Computed properties of CdZnSiO4 (Pmma)

This crystal was modelled from CdZnSnO4 (Pmc21; itself made from Cd2SnO4 by substitution) by replacing Sn by Si.

The geometry is from PBE (420 eV cutoff) under symmetry constraints. Single-point runs followed with the hybrid HSEsol. Values from the machine-learned potential MACE-MPA-0+D3(BJ) follow a separate relaxation.

Computing times, on virtual CPUs of a shared Intel Xeon (Granite Rapids) server
Method | k-points | One run
PBE | 8×3×4 | 55 s on 1 CPU
HSEsol | 4×2×2 | 2.7 min on 2 CPUs
MACE-MPA-0+D3(BJ) | n/a | under 1 s on 1 CPU
One run is the wall time to compute the 14-atom cell from scratch, at fixed geometry with those k-points, plus any analysis of its bands, orbitals and charges, which differs between methods.

A machine-learned potential finds that this structure, once disturbed, distorts and gains at least 212 meV per atom.

The crystal is orthorhombic (Pmma). Its primitive cell in fractional coordinates:
a, b, c = 3.013, 8.77, 6.029 Å; α, β, γ = 90°, 90°, 90°
O 0 0.0262 0.4643
O 0 0.4219 0.4643
O 0 0.9738 0.9643
O 0 0.5781 0.9643
O 0.5 0.7702 0.7582
O 0.5 0.7702 0.1703
O 0.5 0.2298 0.6703
O 0.5 0.2298 0.2582
Zn 0.5 0.8904 0.4643
Zn 0.5 0.1096 0.9643
Cd 0.5 0.5 0.7143
Cd 0.5 0.5 0.2143
Si 0 0.216 0.4643
Si 0 0.784 0.9643

Property | Method and value
Band gap (eV) | PBE gives 1.11, HSEsol gives 2.55
Formation energy (eV/atom) | PBE gives −1.664, MACE-MPA-0+D3(BJ) gives −1.889
Volume per atom (Å³) | PBE gives 11.38, MACE-MPA-0+D3(BJ) gives 11.22
Bulk modulus (GPa) | MACE-MPA-0+D3(BJ) gives 161
Harmonic-mean electron mass (m_e) | PBE gives 0.230

In PBE the gap is nearly direct; the valence edge is mainly O p.

At 0 K, PBE finds it unstable, with imaginary vibration at the zone centre (down to 32i cm⁻¹).